Relaxed structures: SiO2

In SiO2, every Si atom was replaced by Ti, Ge or Sn. Each began in the structure of SiO2, and the atoms and the lattice relaxed within its symmetry.

SiO2 (P213), relaxed in LDA (GPAW) (doubtful):
{"group": "P2_13", "cell": {"a": 7.02}, "sites": [["O", "4a", 0.1562, 0.1562, 0.1562], ["O", "12b", 0.0275, 0.6384, 0.6699], ["Si", "4a", 0.0241, 0.0241, 0.0241], ["Si", "4a", 0.2114, 0.7114, 0.7886]]}

GeO2 (P213), unstable to distortion according to a learned potential, relaxed in LDA (GPAW) (doubtful):
{"group": "P2_13", "cell": {"a": 7.141}, "sites": [["Ge", "4a", 0.0298, 0.0298, 0.0298], ["Ge", "4a", 0.1911, 0.6911, 0.8089], ["O", "4a", 0.1691, 0.1691, 0.1691], ["O", "12b", 0.0174, 0.1289, 0.8051]]}

SnO2 (P213), unstable to distortion according to a learned potential, relaxed in LDA (GPAW) (doubtful):
{"group": "P2_13", "cell": {"a": 7.715}, "sites": [["O", "4a", 0.1772, 0.1772, 0.1772], ["O", "12b", 0.0299, 0.1175, 0.7995], ["Sn", "4a", 0.0363, 0.0363, 0.0363], ["Sn", "4a", 0.1803, 0.6803, 0.8197]]}
